Crystal record: Ir2WTiO8 (Pm)

Ir2WTiO8 was derived from Nb2WTiO8 (Pm; itself made from NbO2 by substitution) by replacing Nb by V, then replacing V by Ir.

Method
We optimised the atoms and lattice with plane-wave PBE in VASP, keeping the symmetry. For comparison we relaxed it with the machine-learned potential CHGNet 0.3.0.

Computing times, on virtual CPUs of a shared server
Method | k-points | One run
PBE (VASP) | 7×11×3 | 3.8 min on 2 CPUs
revTPSS (VASP) | 7×11×3 | 2.8 min on 6 CPUs
HSE06 (VASP) | 4×6×2 | 31 min on 16 CPUs
CHGNet 0.3.0 | n/a | under 1 s on 1 CPU
One run is the wall time to compute the 12-atom cell from scratch, at fixed geometry with those k-points, plus any analysis of its bands, orbitals and charges, which differs between methods.

The density of states is a broadened average over interpolated bands, and can be 20% or more from the value at the Fermi level itself.

Structure
The crystal is monoclinic, Pm (No. 6), with a = 4.671 Å, b = 3.067 Å, c = 9.325 Å, β = 90.9°. Its sites are O 1a (0.698, 0, 0.648), 1b (0.794, 1/2, 0.899), 1a (0.295, 0, 0.849), 1b (0.207, 1/2, 0.602), 1a (0.695, 0, 0.149), 1b (0.815, 1/2, 0.395), 1a (0.314, 0, 0.351), 1b (0.184, 1/2, 0.097); Ti 1a (0.994, 0, 0.014); Ir 1b (0.499, 1/2, 0.252), 1a (0.004, 0, 0.494); W 1b (0.501, 1/2, 0.750).

Stability
At 0 K, CHGNet 0.3.0 finds it unstable, with imaginary vibration at the zone centre (down to 107i cm⁻¹).

Properties
Method | Formation energy (eV/atom) | Volume per atom (Å³) | Density of states within 0.4 eV of E_F (states/eV per atom)
PBE | −1.621 | 11.13 | 0.40
CHGNet 0.3.0 | n/a | 11.23 | n/a

It has no band gap in PBE, and the states at the Fermi level are mainly Ir d, O p and W d.